Relaxed structures: Sc2Au3Ag

The outermost plane of Ag on both faces of a (110) film of Sc2Au3Ag was replaced by Li, Cu or Zn. The film has 30 atoms in its cell. They relaxed, at the in-plane lattice that an earlier step gave it.

A (110) film of Sc2Au3Ag, about 12 Å thick, relaxed in PBEsol:
30
Lattice="8.7034 0 0 0 4.9639 0 0 0 22.9302" pbc="T T F"
Sc 4.437 0 6.467
Ag 2.917 2.482 6.533
Au 5.757 2.482 6.536
Sc 8.684 2.482 6.514
Au 1.469 0 6.575
Au 7.316 0 6.551
Ag 2.916 0 9.002
Au 5.735 0 8.985
Sc 8.701 0 8.981
Au 1.455 2.482 8.988
Sc 4.416 2.482 8.966
Au 7.314 2.482 8.998
Au 1.463 0 11.465
Sc 4.418 0 11.465
Au 7.301 0 11.465
Ag 2.899 2.482 11.465
Au 5.747 2.482 11.465
Sc 8.702 2.482 11.465
Ag 2.916 0 13.928
Au 5.735 0 13.946
Sc 8.701 0 13.949
Au 1.455 2.482 13.942
Au 7.314 2.482 13.932
Sc 4.416 2.482 13.964
Au 1.469 0 16.355
Au 7.316 0 16.38
Ag 2.917 2.482 16.398
Au 5.757 2.482 16.394
Sc 8.684 2.482 16.416
Sc 4.437 0 16.463

A (110) film of Sc2Au3Ag, about 12 Å thick, relaxed in r2SCAN:
30
Lattice="8.7034 0 0 0 4.9639 0 0 0 22.9302" pbc="T T F"
Sc 4.441 0 6.392
Ag 2.912 2.482 6.443
Au 5.753 2.482 6.444
Au 1.479 0 6.489
Au 7.32 0 6.46
Sc 8.682 2.482 6.453
Au 5.73 0 8.948
Sc 8.695 0 8.94
Sc 4.421 2.482 8.921
Ag 2.909 0 8.97
Au 1.461 2.482 8.956
Au 7.315 2.482 8.966
Au 1.464 0 11.465
Sc 4.423 0 11.465
Au 7.307 0 11.465
Ag 2.897 2.482 11.465
Au 5.736 2.482 11.465
Sc 8.698 2.482 11.465
Ag 2.909 0 13.96
Au 5.73 0 13.982
Sc 8.695 0 13.99
Au 1.461 2.482 13.975
Sc 4.421 2.482 14.009
Au 7.315 2.482 13.965
Au 1.479 0 16.441
Sc 4.441 0 16.538
Au 7.32 0 16.47
Ag 2.912 2.482 16.487
Au 5.753 2.482 16.486
Sc 8.682 2.482 16.477

A (110) film of Sc2Au3Ag, about 12 Å thick, with Li for the outermost Ag, relaxed in PBEsol:
30
Lattice="8.7034 0 0 0 4.9639 0 0 0 22.9961" pbc="T T F"
Li 2.83 2.482 6.329
Au 1.515 0 6.624
Sc 4.47 0 6.571
Au 7.315 0 6.611
Au 5.653 2.482 6.581
Sc 8.592 2.482 6.551
Au 1.504 2.482 8.876
Sc 0.028 0 9.014
Ag 2.936 0 9.043
Au 5.761 0 9.05
Sc 4.422 2.482 9.016
Au 7.336 2.482 9.038
Au 1.484 0 11.498
Sc 4.431 0 11.498
Au 7.327 0 11.498
Sc 0.028 2.482 11.498
Ag 2.89 2.482 11.498
Au 5.764 2.482 11.498
Au 5.761 0 13.946
Sc 0.028 0 13.982
Ag 2.936 0 13.953
Sc 4.422 2.482 13.98
Au 7.336 2.482 13.958
Au 1.504 2.482 14.12
Au 1.515 0 16.372
Sc 4.47 0 16.425
Au 7.315 0 16.385
Au 5.653 2.482 16.415
Sc 8.592 2.482 16.445
Li 2.83 2.482 16.667

A (110) film of Sc2Au3Ag, about 12 Å thick, with Li for the outermost Ag, relaxed in r2SCAN:
30
Lattice="8.7034 0 0 0 4.9639 0 0 0 22.9961" pbc="T T F"
Li 2.833 2.482 6.179
Au 1.545 0 6.538
Sc 4.459 0 6.509
Au 7.32 0 6.529
Au 5.629 2.482 6.49
Sc 8.6 2.482 6.491
Au 1.513 2.482 8.82
Sc 0.024 0 8.972
Ag 2.927 0 9.022
Au 5.755 0 9.017
Sc 4.425 2.482 8.971
Au 7.34 2.482 9.003
Au 1.483 0 11.498
Sc 4.435 0 11.498
Au 7.331 0 11.498
Sc 0.023 2.482 11.498
Ag 2.888 2.482 11.498
Au 5.752 2.482 11.498
Sc 0.024 0 14.024
Ag 2.927 0 13.974
Au 5.755 0 13.98
Sc 4.425 2.482 14.025
Au 7.34 2.482 13.993
Au 1.513 2.482 14.177
Au 1.545 0 16.459
Sc 4.459 0 16.487
Au 7.32 0 16.468
Au 5.629 2.482 16.506
Sc 8.6 2.482 16.505
Li 2.833 2.482 16.818

A (110) film of Sc2Au3Ag, about 12 Å thick, with Cu for the outermost Ag, relaxed in PBEsol:
30
Lattice="8.7034 0 0 0 4.9639 0 0 0 22.9961" pbc="T T F"
Sc 4.377 0 6.527
Sc 0.017 2.482 6.543
Au 1.515 0 6.628
Au 7.32 0 6.593
Au 5.679 2.482 6.58
Cu 2.929 2.482 6.744
Sc 0.001 0 9.016
Au 5.74 0 9.017
Au 1.47 2.482 8.981
Sc 4.41 2.482 9.004
Au 7.323 2.482 9.012
Ag 2.921 0 9.059
Au 1.462 0 11.498
Sc 4.428 0 11.498
Au 7.304 0 11.498
Ag 2.893 2.482 11.498
Au 5.755 2.482 11.498
Sc 8.702 2.482 11.498
Ag 2.921 0 13.937
Sc 0.001 0 13.981
Au 5.74 0 13.979
Au 1.47 2.482 14.015
Sc 4.41 2.482 13.992
Au 7.323 2.482 13.984
Cu 2.929 2.482 16.252
Au 1.515 0 16.368
Au 7.32 0 16.404
Au 5.679 2.482 16.416
Sc 4.377 0 16.469
Sc 0.017 2.482 16.453

A (110) film of Sc2Au3Ag, about 12 Å thick, with Cu for the outermost Ag, relaxed in r2SCAN:
30
Lattice="8.7034 0 0 0 4.9639 0 0 0 22.9961" pbc="T T F"
Au 1.529 0 6.543
Sc 4.376 0 6.453
Au 7.324 0 6.503
Sc 0.019 2.482 6.478
Au 5.669 2.482 6.488
Cu 2.92 2.482 6.677
Au 1.476 2.482 8.945
Ag 2.916 0 9.027
Au 5.736 0 8.983
Sc 8.7 0 8.973
Sc 4.417 2.482 8.959
Au 7.325 2.482 8.979
Au 1.464 0 11.498
Sc 4.433 0 11.498
Au 7.311 0 11.498
Ag 2.892 2.482 11.498
Au 5.744 2.482 11.498
Sc 8.699 2.482 11.498
Ag 2.916 0 13.969
Au 5.736 0 14.013
Sc 8.7 0 14.023
Sc 4.417 2.482 14.037
Au 7.325 2.482 14.017
Au 1.476 2.482 14.051
Cu 2.92 2.482 16.319
Au 1.529 0 16.453
Sc 4.376 0 16.543
Au 7.324 0 16.493
Sc 0.019 2.482 16.519
Au 5.669 2.482 16.509

A (110) film of Sc2Au3Ag, about 12 Å thick, with Zn for the outermost Ag, relaxed in PBEsol:
30
Lattice="8.7034 0 0 0 4.9639 0 0 0 22.9961" pbc="T T F"
Sc 4.42 0 6.523
Sc 8.657 2.482 6.519
Au 1.527 0 6.589
Au 7.316 0 6.589
Zn 2.845 2.482 6.573
Au 5.677 2.482 6.593
Sc 0.01 0 9.009
Au 5.749 0 9.017
Au 1.482 2.482 8.961
Sc 4.424 2.482 9.027
Au 7.33 2.482 9.016
Ag 2.932 0 9.056
Au 1.474 0 11.498
Sc 4.438 0 11.498
Au 7.319 0 11.498
Sc 0.014 2.482 11.498
Ag 2.898 2.482 11.498
Au 5.772 2.482 11.498
Ag 2.932 0 13.94
Sc 0.01 0 13.987
Au 5.749 0 13.979
Au 1.482 2.482 14.036
Sc 4.424 2.482 13.969
Au 7.33 2.482 13.98
Au 1.527 0 16.407
Au 7.316 0 16.407
Zn 2.845 2.482 16.423
Au 5.677 2.482 16.403
Sc 4.42 0 16.473
Sc 8.657 2.482 16.477

A (110) film of Sc2Au3Ag, about 12 Å thick, with Zn for the outermost Ag, relaxed in r2SCAN:
30
Lattice="8.7034 0 0 0 4.9639 0 0 0 22.9961" pbc="T T F"
Sc 4.417 0 6.45
Au 1.542 0 6.503
Au 7.319 0 6.502
Zn 2.837 2.482 6.499
Au 5.664 2.482 6.508
Sc 8.658 2.482 6.453
Au 1.487 2.482 8.923
Sc 0.005 0 8.966
Ag 2.926 0 9.026
Au 5.745 0 8.98
Sc 4.431 2.482 8.985
Au 7.333 2.482 8.984
Au 1.477 0 11.498
Sc 4.445 0 11.498
Au 7.327 0 11.498
Sc 0.012 2.482 11.498
Ag 2.898 2.482 11.498
Au 5.763 2.482 11.498
Sc 0.005 0 14.03
Ag 2.926 0 13.97
Au 5.745 0 14.016
Sc 4.431 2.482 14.011
Au 7.333 2.482 14.013
Au 1.487 2.482 14.073
Au 1.542 0 16.493
Sc 4.417 0 16.546
Au 7.319 0 16.495
Zn 2.837 2.482 16.497
Au 5.664 2.482 16.488
Sc 8.658 2.482 16.543
